Crystal record: Sr6LiMgPd6 (C2/m)

Sr6LiMgPd6 was modelled from Sr3MgPd3 (Cmcm) by replacing 50% of the Mg by Li in an ordered pattern.

How was it computed?
The geometry is from r2SCAN (500 eV cutoff) under symmetry constraints. Values from the hybrid HSE06 and PBEsol follow a separate relaxation.

Computing times, on virtual CPUs of a shared Intel Xeon server
Method | k-points | One run
r2SCAN | 8×8×2 | 3.4 min on 2 CPUs
PBEsol | 8×8×2 | 4.2 min on 1 CPU
r2SCAN+SOC | 8×8×2 | 3.7 min on 6 CPUs
HSE06 | 8×8×2 | 2.3 min on 12 CPUs
One run is the wall time to compute the 14-atom cell from scratch, at fixed geometry with those k-points, plus any analysis of its bands, orbitals and charges, which differs between methods.

HSE06 tends to make a metal's bands too wide and its moments too large, so a GGA is often nearer to measurement. The density of states is a broadened average over interpolated bands, and can be 20% or more from the value at the Fermi level itself.

Where are the atoms?
The crystal is monoclinic (C2/m). Its primitive cell in extended XYZ format, in Å:
14
Lattice="2.2069 -5.6189 0.015 2.2069 5.6189 -0.015 0 -0.0389 14.556" pbc="T T T"
Li 0 0 0
Mg 0 -0.019 7.278
Sr 2.207 -5.521 3.599
Sr 2.207 5.482 10.957
Sr 2.207 -2.407 1.524
Sr 2.207 2.369 13.032
Sr 2.207 2.362 8.841
Sr 2.207 -2.401 5.715
Pd 2.207 2.302 3.602
Pd 2.207 -2.341 10.954
Pd 2.207 -0.871 8.55
Pd 2.207 0.832 6.006
Pd 2.207 0.832 1.194
Pd 2.207 -0.87 13.362

What is known of its stability?
At 0 K, PBEsol finds no imaginary vibration at the zone centre.

What does the calculation predict?
Formation energy (eV/atom): r2SCAN gives −0.574, HSE06 gives −0.657, PBEsol gives −0.533
Volume per atom (Å³): r2SCAN gives 25.78, HSE06 gives 26.25, PBEsol gives 24.89
Bulk modulus (GPa): r2SCAN gives 45, PBEsol gives 47
Density of states within 0.4 eV of E_F (states/eV per atom): r2SCAN gives 0.41, HSE06 gives 0.35, PBEsol gives 0.43
Shear modulus (GPa): r2SCAN gives 20, PBEsol gives 21

It has no band gap in r2SCAN. It has none in HSE06 either.